Tetragonal Li2CdSiSe4 from first principles

Li2CdSiSe4 was derived from Li2CdSiTe4 (I-4; itself made from LiAlTe2 by substitution) by replacing Te by Se.

Method
VASP relaxed the cell in PBE, with PBE PAW potentials (Li_sv, Si, Se, Cd), a 520 eV cutoff, Gaussian smearing of 0.02 eV. That geometry also served for the hybrid HSE06@PBE (GPAW). A copy was also relaxed with the machine-learned potential MACE-MPA-0.

The HSE06@PBE k-mesh misses a band edge, which was reached by a step of 0.17 eV along the PBE bands.

Structure
The crystal is tetragonal (I-4). Its primitive cell in POSCAR format:
Li2CdSiSe4
1.0
-2.9824 5.609 -2.9824
2.9824 5.609 2.9824
2.9824 -5.609 -2.9824
Li Si Cd Se
2 1 1 4
Direct
0.25 0.75 0.5
0.5 0.5 0
0.75 0.25 0.5
0 0 0
0.8515 0.8988 0.4796
0.1012 0.5808 0.9527
0.6282 0.1485 0.0473
0.4192 0.3718 0.5204

Properties
Property | Method and value
Band gap (eV) | PBE gives 2.31, HSE06@PBE gives 3.20
Formation energy (eV/atom) | PBE gives −0.833, MACE-MPA-0 gives −0.837
Volume per atom (Å³) | PBE gives 24.95, MACE-MPA-0 gives 25.04
Bulk modulus (GPa) | PBE gives 33, MACE-MPA-0 gives 32
Shear modulus (GPa) | PBE gives 15, MACE-MPA-0 gives 14

In PBE the gap is indirect; the valence edge is mainly Se p. PBEsol+D3(BJ) in the program GPAW disagrees on the volume per atom, giving 22.93 Å³.

Stability
At 0 K, PBE finds no imaginary vibration at the zone centre.

Computing times, on virtual CPUs of a shared Intel Xeon (Granite Rapids) server
Method | k-points | One run
PBE (VASP) | 5×5×5 | not given
r2SCAN (our DFT code) | 5×5×5 | 51 s on 1 CPU
HSE06@PBE (GPAW) | 3×3×3 | not given
MACE-MPA-0 | n/a | under 1 s on 1 CPU
One run is the wall time to compute the 8-atom cell from scratch, at fixed geometry with those k-points, plus any analysis of its bands, orbitals and charges, which differs between methods.